Relaxed structures: KLiMoO4

In KLiMoO4, every K atom was replaced by In or Cs. Each began in the structure of KLiMoO4, and the atoms and the lattice relaxed within its symmetry.

CsLiMoO4 (Cm), relaxed in PBEsol (VASP):
{"group": "Cm", "cell": {"a": 14.12, "b": 6.143, "c": 7.278, "beta": 96.61}, "sites": [["Cs", "2a", 0.0219, 0.5, 0.7749], ["Cs", "2a", 0.1962, 0, 0.6881], ["Li", "2a", 0.349, 0, 0.1044], ["Li", "2a", 0.4446, 0.5, 0.4186], ["Mo", "2a", 0.1442, 0, 0.175], ["Mo", "2a", 0.3515, 0.5, 0.8348], ["O", "2a", 0.0608, 0, 0.3446], ["O", "2a", 0.2376, 0.5, 0.7124], ["O", "2a", 0.2639, 0, 0.2884], ["O", "2a", 0.4349, 0.5, 0.667], ["O", "4b", 0.1295, 0.2261, 0.0288], ["O", "4b", 0.3682, 0.2566, 0.967]]}
